HoFe3Si7 (R-3c)

The starting structure is that of ScRh3Si7 (R-3c), with Sc replaced by Ho, and Rh replaced by Fe.

VASP relaxed the atoms and the lattice in PBE, with PBE PAW potentials (Si, Fe_pv, Ho_3), a 520 eV cutoff, Gaussian smearing of 0.1 eV and 5×5×5 k-points along the computed cell's own vectors. The spins are collinear and spin–orbit coupling is left out, so no moment has an orbital part. An atom's moment is the part within a sphere round it, so the atoms' moments needn't add up to the cell's.

Computing times, on virtual CPUs of a shared Intel Xeon server
Method | k-points | Work | Runs | Total CPU time
PBE (VASP) | 5×5×5 | 1 cell of 22 atoms, relaxed | 4 | 4.8 h
A total includes any relaxation, mostly from another method's geometry, and further runs for band edges, spin states, other properties or references, whose cells and meshes can differ.

The 4f electrons of Ho are frozen in the core, as in Ho³⁺, so no computed moment includes theirs. By Hund's rules the free ion has 10 μB, from spin and orbit together, and a crystal's field can lower that. The PBE formation energy is against the pure elements, each relaxed by the same method, and has no fitted corrections. In a test on known compounds, such values lay typically 0.05 eV per atom from measured enthalpies, and over 0.18 in one case of ten. It doesn't show whether the crystal is stable against other compounds.

Net spin moment of the 22-atom cell, without the 4f electrons of Ho: PBE gives 0.00 μB
Formation energy: PBE gives −0.419 eV/atom
Volume: PBE gives 13.53 Å³ per atom

In PBE the state given has no atom with a moment of 0.1 μB or more, and no gap or one of under 0.1 eV. Its spins started with sizes of 3 μB on Fe. The crystal was first relaxed from a start with parallel spins, and two other patterns of signs were then tried at that geometry. Both ended with much the same moments as the first. An order that wasn't tried may lie lower. The relaxation kept the symmetry of the atoms and their starting spins. Any distortions of under 0.02 Å were then averaged out.

The crystal is trigonal (R-3c). Its 22-atom cell in JSON:
{"lattice_angstrom": [[3.6703, 2.1191, 6.378], [-3.6703, 2.1191, 6.378], [0.0, -4.2381, 6.378]], "species": ["Si", "Si", "Si", "Si", "Si", "Si", "Si", "Si", "Si", "Si", "Si", "Si", "Si", "Si", "Fe", "Fe", "Fe", "Fe", "Fe", "Fe", "Ho", "Ho"], "fractional": [[0.75, 0.75, 0.75], [0.25, 0.25, 0.25], [0.8385, 0.4275, 0.6466], [0.4275, 0.6466, 0.8385], [0.6466, 0.8385, 0.4275], [0.0725, 0.6615, 0.8534], [0.6615, 0.8534, 0.0725], [0.8534, 0.0725, 0.6615], [0.1466, 0.9275, 0.3385], [0.3385, 0.1466, 0.9275], [0.9275, 0.3385, 0.1466], [0.3534, 0.1615, 0.5725], [0.5725, 0.3534, 0.1615], [0.1615, 0.5725, 0.3534], [0.75, 0.077, 0.423], [0.923, 0.577, 0.25], [0.577, 0.25, 0.923], [0.25, 0.923, 0.577], [0.423, 0.75, 0.077], [0.077, 0.423, 0.75], [0.5, 0.5, 0.5], [0.0, 0.0, 0.0]]}

Spin moments in μB, without the 4f electrons of Ho, in the same order of atoms:
PBE: 0.00 0.00 0.00 0.00 0.00 0.00 0.00 0.00 0.00 0.00 0.00 0.00 0.00 0.00 0.00 0.00 0.00 0.00 0.00 0.00 0.00 0.00